Relaxed structures: ZnSiN2

Shear strain was applied to ZnSiN2 between [11-20] and [1-100]. The strain is the decrease of the right angle between them, in hundredths of a radian. Indices refer to the conventional cell of the ordered crystal (P3m1). Only the atoms relaxed in the strained cells.

ZnSiN2 (P3m1), +0.75% shear strain between [11-20] and [1-100], relaxed in PBE (GPAW):
4
Lattice="1.548 2.6697 0 1.528 -2.6582 0 0 0 -5.2656" pbc="T T T"
Zn 1.539 0.894 -5.247
N 0.006 0 -4.426
Si 3.075 0.012 -2.762
N 1.539 0.894 -2.099

ZnSiN2 (P3m1), +1.5% shear strain between [11-20] and [1-100], relaxed in PBE (GPAW):
4
Lattice="1.558 2.6755 0 1.518 -2.6524 0 0 0 -5.2656" pbc="T T T"
Zn 1.54 0.899 -5.247
N 0.012 0 -4.426
Si 3.073 0.023 -2.762
N 1.54 0.9 -2.099

ZnSiN2 (P3m1), +2.25% shear strain between [11-20] and [1-100], relaxed in PBE (GPAW):
4
Lattice="1.568 2.6812 0 1.508 -2.6466 0 0 0 -5.2656" pbc="T T T"
Zn 1.542 0.905 -5.247
N 0.018 -0.001 -4.426
Si 3.072 0.035 -2.762
N 1.541 0.906 -2.099
